Relaxed structures: CaSnO3

A uniaxial stress strained CaSnO3 along [11-20]. Positive strain is tensile. The atoms and the rest of the lattice relaxed, so that the only stress is the imposed one.

CaSnO3 (R-3), relaxed in CAM-B3LYP (our DFT code):
{"group": "R-3", "cell": {"a": 5.493, "c": 15.334}, "sites": [["Ca", "6c", 0, 0, 0.138], ["O", "18f", 0.0191, 0.6309, 0.9248], ["Sn", "6c", 0, 0, 0.3456]]}

CaSnO3 (R-3), -1% uniaxial strain along [11-20], relaxed in HSE06 (our DFT code):
{"group": "P-1", "cell": {"a": 5.437, "b": 5.497, "c": 6.008, "alpha": 62.99, "beta": 63.28, "gamma": 60.36}, "sites": [["Ca", "2i", 0.1379, 0.1393, 0.5868], ["O", "2i", 0.0547, 0.4649, 0.7734], ["O", "2i", 0.2943, 0.9434, 0.2261], ["O", "2i", 0.4621, 0.7062, 0.7737], ["Sn", "2i", 0.346, 0.3439, 0.9646]]}

CaSnO3 (R-3), -1% uniaxial strain along [11-20], relaxed in PBEsol (our DFT code):
{"group": "P-1", "cell": {"a": 5.449, "b": 5.509, "c": 5.984, "alpha": 62.83, "beta": 63.1, "gamma": 60.36}, "sites": [["Ca", "2i", 0.1379, 0.1392, 0.587], ["O", "2i", 0.0545, 0.4659, 0.7696], ["O", "2i", 0.2915, 0.9437, 0.2299], ["O", "2i", 0.463, 0.709, 0.77], ["Sn", "2i", 0.3467, 0.3446, 0.9624]]}

CaSnO3 (R-3), -1% uniaxial strain along [11-20], relaxed in r2SCAN (our DFT code):
{"group": "P-1", "cell": {"a": 5.447, "b": 5.507, "c": 6.003, "alpha": 62.93, "beta": 63.2, "gamma": 60.36}, "sites": [["Ca", "2i", 0.138, 0.1394, 0.5866], ["O", "2i", 0.0548, 0.4655, 0.7719], ["O", "2i", 0.2935, 0.9434, 0.2277], ["O", "2i", 0.4626, 0.707, 0.7722], ["Sn", "2i", 0.3463, 0.3442, 0.9638]]}

CaSnO3 (R-3), -1% uniaxial strain along [11-20], relaxed in r2SCAN+D3(BJ)-ATM (our DFT code):
{"group": "P-1", "cell": {"a": 5.437, "b": 5.498, "c": 5.983, "alpha": 62.89, "beta": 63.16, "gamma": 60.36}, "sites": [["Ca", "2i", 0.138, 0.1393, 0.5867], ["O", "2i", 0.0548, 0.4656, 0.7713], ["O", "2i", 0.2932, 0.9433, 0.2283], ["O", "2i", 0.4627, 0.7073, 0.7717], ["Sn", "2i", 0.3464, 0.3443, 0.9634]]}

CaSnO3 (R-3), -1% uniaxial strain along [11-20], relaxed in CAM-B3LYP (our DFT code):
{"group": "P-1", "cell": {"a": 5.438, "b": 5.498, "c": 6.01, "alpha": 62.99, "beta": 63.28, "gamma": 60.36}, "sites": [["Ca", "2i", 0.1384, 0.1398, 0.5853], ["O", "2i", 0.0545, 0.4644, 0.7742], ["O", "2i", 0.2943, 0.9437, 0.2252], ["O", "2i", 0.4617, 0.7062, 0.7746], ["Sn", "2i", 0.3463, 0.3442, 0.9637]]}

CaSnO3 (R-3), -2% uniaxial strain along [11-20], relaxed in HSE06 (our DFT code):
{"group": "P-1", "cell": {"a": 5.382, "b": 5.503, "c": 6.004, "alpha": 63.14, "beta": 63.74, "gamma": 60.73}, "sites": [["Ca", "2i", 0.1383, 0.1412, 0.5862], ["O", "2i", 0.0529, 0.4658, 0.7733], ["O", "2i", 0.2949, 0.9431, 0.2258], ["O", "2i", 0.46, 0.7063, 0.7739], ["Sn", "2i", 0.3467, 0.3425, 0.965]]}

CaSnO3 (R-3), -2% uniaxial strain along [11-20], relaxed in PBEsol (our DFT code):
{"group": "P-1", "cell": {"a": 5.394, "b": 5.515, "c": 5.98, "alpha": 62.99, "beta": 63.56, "gamma": 60.73}, "sites": [["Ca", "2i", 0.1384, 0.141, 0.5863], ["O", "2i", 0.0526, 0.4668, 0.7696], ["O", "2i", 0.2922, 0.9434, 0.2297], ["O", "2i", 0.4609, 0.7091, 0.7702], ["Sn", "2i", 0.3475, 0.3431, 0.9629]]}

CaSnO3 (R-3), -2% uniaxial strain along [11-20], relaxed in r2SCAN (our DFT code):
{"group": "P-1", "cell": {"a": 5.392, "b": 5.513, "c": 5.998, "alpha": 63.1, "beta": 63.66, "gamma": 60.73}, "sites": [["Ca", "2i", 0.1386, 0.1412, 0.5859], ["O", "2i", 0.053, 0.4664, 0.7718], ["O", "2i", 0.2942, 0.9431, 0.2275], ["O", "2i", 0.4604, 0.707, 0.7725], ["Sn", "2i", 0.347, 0.3427, 0.9642]]}

CaSnO3 (R-3), -2% uniaxial strain along [11-20], relaxed in r2SCAN+D3(BJ)-ATM (our DFT code):
{"group": "P-1", "cell": {"a": 5.382, "b": 5.504, "c": 5.979, "alpha": 63.06, "beta": 63.62, "gamma": 60.73}, "sites": [["Ca", "2i", 0.1386, 0.1411, 0.586], ["O", "2i", 0.053, 0.4665, 0.7712], ["O", "2i", 0.2939, 0.9431, 0.2281], ["O", "2i", 0.4605, 0.7074, 0.7719], ["Sn", "2i", 0.3471, 0.3428, 0.9638]]}

CaSnO3 (R-3), -2% uniaxial strain along [11-20], relaxed in CAM-B3LYP (our DFT code):
{"group": "P-1", "cell": {"a": 5.383, "b": 5.503, "c": 6.006, "alpha": 63.15, "beta": 63.74, "gamma": 60.72}, "sites": [["Ca", "2i", 0.1388, 0.1416, 0.5846], ["O", "2i", 0.0527, 0.4652, 0.7741], ["O", "2i", 0.2948, 0.9435, 0.225], ["O", "2i", 0.4597, 0.7063, 0.7747], ["Sn", "2i", 0.3471, 0.3428, 0.9641]]}

CaSnO3 (R-3), -3% uniaxial strain along [11-20], relaxed in HSE06 (our DFT code):
{"group": "P-1", "cell": {"a": 5.327, "b": 5.509, "c": 6.001, "alpha": 63.28, "beta": 64.2, "gamma": 61.1}, "sites": [["Ca", "2i", 0.1388, 0.1431, 0.5856], ["O", "2i", 0.051, 0.4666, 0.7732], ["O", "2i", 0.2957, 0.9427, 0.2257], ["O", "2i", 0.4578, 0.7065, 0.7741], ["Sn", "2i", 0.3475, 0.341, 0.9655]]}

CaSnO3 (R-3), -3% uniaxial strain along [11-20], relaxed in PBEsol (our DFT code):
{"group": "P-1", "cell": {"a": 5.339, "b": 5.522, "c": 5.976, "alpha": 63.15, "beta": 64.02, "gamma": 61.1}, "sites": [["Ca", "2i", 0.1389, 0.1429, 0.5857], ["O", "2i", 0.0507, 0.4675, 0.7696], ["O", "2i", 0.293, 0.9431, 0.2297], ["O", "2i", 0.4585, 0.7092, 0.7705], ["Sn", "2i", 0.3482, 0.3416, 0.9634]]}

CaSnO3 (R-3), -3% uniaxial strain along [11-20], relaxed in r2SCAN (our DFT code):
{"group": "P-1", "cell": {"a": 5.337, "b": 5.52, "c": 5.995, "alpha": 63.25, "beta": 64.12, "gamma": 61.1}, "sites": [["Ca", "2i", 0.1391, 0.143, 0.5853], ["O", "2i", 0.051, 0.4671, 0.7718], ["O", "2i", 0.295, 0.9428, 0.2274], ["O", "2i", 0.458, 0.7072, 0.7728], ["Sn", "2i", 0.3477, 0.3412, 0.9647]]}

CaSnO3 (R-3), -3% uniaxial strain along [11-20], relaxed in r2SCAN+D3(BJ)-ATM (our DFT code):
{"group": "P-1", "cell": {"a": 5.328, "b": 5.511, "c": 5.975, "alpha": 63.22, "beta": 64.08, "gamma": 61.1}, "sites": [["Ca", "2i", 0.1392, 0.1429, 0.5853], ["O", "2i", 0.051, 0.4672, 0.7713], ["O", "2i", 0.2947, 0.9428, 0.228], ["O", "2i", 0.458, 0.7075, 0.7722], ["Sn", "2i", 0.3479, 0.3413, 0.9643]]}

CaSnO3 (R-3), -3% uniaxial strain along [11-20], relaxed in CAM-B3LYP (our DFT code):
{"group": "P-1", "cell": {"a": 5.328, "b": 5.509, "c": 6.002, "alpha": 63.29, "beta": 64.19, "gamma": 61.09}, "sites": [["Ca", "2i", 0.1393, 0.1435, 0.584], ["O", "2i", 0.0509, 0.466, 0.774], ["O", "2i", 0.2955, 0.9431, 0.2248], ["O", "2i", 0.4575, 0.7065, 0.7749], ["Sn", "2i", 0.3478, 0.3413, 0.9645]]}

CaSnO3 (R-3), -3% uniaxial strain along [11-20], relaxed in LDA (CP2K):
{"group": "P-1", "cell": {"a": 5.294, "b": 5.476, "c": 5.913, "alpha": 63.11, "beta": 63.99, "gamma": 61.1}, "sites": [["Ca", "2i", 0.139, 0.1425, 0.5859], ["O", "2i", 0.0507, 0.4687, 0.7702], ["O", "2i", 0.295, 0.9433, 0.2293], ["O", "2i", 0.4602, 0.7073, 0.7711], ["Sn", "2i", 0.3491, 0.3426, 0.9606]]}

CaSnO3 (R-3), -3% uniaxial strain along [11-20], other dimensions held, relaxed in HSE06 (our DFT code):
{"group": "P-1", "cell": {"a": 5.327, "b": 5.451, "c": 5.976, "alpha": 63.3, "beta": 63.53, "gamma": 60.75}, "sites": [["Ca", "2i", 0.1395, 0.1415, 0.5846], ["O", "2i", 0.054, 0.4654, 0.7719], ["O", "2i", 0.2936, 0.9431, 0.2278], ["O", "2i", 0.4593, 0.7076, 0.7735], ["Sn", "2i", 0.3469, 0.3425, 0.9647]]}

CaSnO3 (R-3), -3% uniaxial strain along [11-20], other dimensions held, relaxed in PBEsol (our DFT code):
{"group": "P-1", "cell": {"a": 5.339, "b": 5.463, "c": 5.952, "alpha": 63.13, "beta": 63.35, "gamma": 60.75}, "sites": [["Ca", "2i", 0.1393, 0.1413, 0.5852], ["O", "2i", 0.0537, 0.4666, 0.7682], ["O", "2i", 0.2912, 0.9433, 0.2318], ["O", "2i", 0.46, 0.7104, 0.7699], ["Sn", "2i", 0.3476, 0.3431, 0.9626]]}

CaSnO3 (R-3), -3% uniaxial strain along [11-20], other dimensions held, relaxed in r2SCAN (our DFT code):
{"group": "P-1", "cell": {"a": 5.337, "b": 5.462, "c": 5.971, "alpha": 63.23, "beta": 63.45, "gamma": 60.75}, "sites": [["Ca", "2i", 0.1396, 0.1414, 0.5847], ["O", "2i", 0.054, 0.4661, 0.7704], ["O", "2i", 0.2931, 0.943, 0.2295], ["O", "2i", 0.4596, 0.7084, 0.7722], ["Sn", "2i", 0.3471, 0.3427, 0.964]]}

CaSnO3 (R-3), -3% uniaxial strain along [11-20], other dimensions held, relaxed in r2SCAN+D3(BJ)-ATM (our DFT code):
{"group": "P-1", "cell": {"a": 5.328, "b": 5.452, "c": 5.952, "alpha": 63.18, "beta": 63.41, "gamma": 60.75}, "sites": [["Ca", "2i", 0.1396, 0.1414, 0.5848], ["O", "2i", 0.0541, 0.4663, 0.7698], ["O", "2i", 0.2928, 0.9429, 0.2302], ["O", "2i", 0.4596, 0.7087, 0.7716], ["Sn", "2i", 0.3472, 0.3428, 0.9636]]}

CaSnO3 (R-3), -3% uniaxial strain along [11-20], other dimensions held, relaxed in CAM-B3LYP (our DFT code):
{"group": "P-1", "cell": {"a": 5.328, "b": 5.452, "c": 5.978, "alpha": 63.31, "beta": 63.54, "gamma": 60.75}, "sites": [["Ca", "2i", 0.14, 0.1419, 0.5831], ["O", "2i", 0.0537, 0.4648, 0.7727], ["O", "2i", 0.2935, 0.9435, 0.2269], ["O", "2i", 0.4589, 0.7076, 0.7743], ["Sn", "2i", 0.3472, 0.3428, 0.9637]]}
